Trigonal Ge2BiGaTe5 from first principles

This crystal was derived from Ge2BiSbTe5 (R3m; itself made from Ge2Bi2Te5 by substitution) by replacing Sb by Ga.

Structure relaxed by rev-vdW-DF2 in the program VASP.

Computing times, on virtual CPUs of a shared server
Method | k-points | One run
rev-vdW-DF2 (VASP) | 8×8×8 | 2.8 min on 12 CPUs
One run is the wall time to compute the 9-atom cell from scratch, at fixed geometry with those k-points, plus any analysis of its bands, orbitals and charges, which differs between methods.

The density of states is a broadened average over interpolated bands, and can be 20% or more from the value at the Fermi level itself.

The crystal is trigonal (R3m). Its primitive cell in POSCAR format:
Ge2BiGaTe5
1.0
2.0953 -3.6292 0
-2.0953 -3.6292 0
0 2.4195 -17.4407
Ge Ga Te Bi
2 1 5 1
Direct
0.9109 0.9109 0.7326
0.5073 0.5073 0.5219
0.6877 0.6877 0.063
0.3918 0.3918 0.1754
0.2027 0.2027 0.6082
0.8015 0.8015 0.4045
0.9952 0.9952 0.9856
0.6053 0.6053 0.8159
0.0976 0.0976 0.2928

Property | rev-vdW-DF2
Formation energy (eV/atom) | −0.137
Volume per atom (Å³) | 29.47
Density of states at E_F (states/eV per atom) | 0.31

It has no band gap in rev-vdW-DF2.